Relaxed structures: HfN

In HfN, one Hf atom in 16 was replaced by Ti or Sn. All runs used one cell of 32 atoms, in which the atoms and the lattice relaxed.

HfN (Fm-3m), relaxed in LDA (Quantum ESPRESSO):
{"group": "Fm-3m", "cell": {"a": 4.446}, "sites": [["Hf", "4a", 0, 0, 0], ["N", "4b", 0, 0, 0.5]]}

Ti substituting for Hf in HfN (Fm-3m), 1 in 16, relaxed in LDA (Quantum ESPRESSO):
{"group": "Im-3m", "cell": {"a": 8.867}, "sites": [["Hf", "6b", 0, 0, 0.5], ["Hf", "24h", 0, 0.2483, 0.2483], ["N", "8c", 0.25, 0.25, 0.25], ["N", "12d", 0, 0.25, 0.5], ["N", "12e", 0, 0, 0.2483], ["Ti", "2a", 0, 0, 0]]}

Sn substituting for Hf in HfN (Fm-3m), 1 in 16, relaxed in LDA (Quantum ESPRESSO):
{"group": "Im-3m", "cell": {"a": 8.939}, "sites": [["Hf", "6b", 0, 0, 0.5], ["Hf", "24h", 0, 0.2539, 0.2539], ["N", "8c", 0.25, 0.25, 0.25], ["N", "12d", 0, 0.25, 0.5], ["N", "12e", 0, 0, 0.2535], ["Sn", "2a", 0, 0, 0]]}
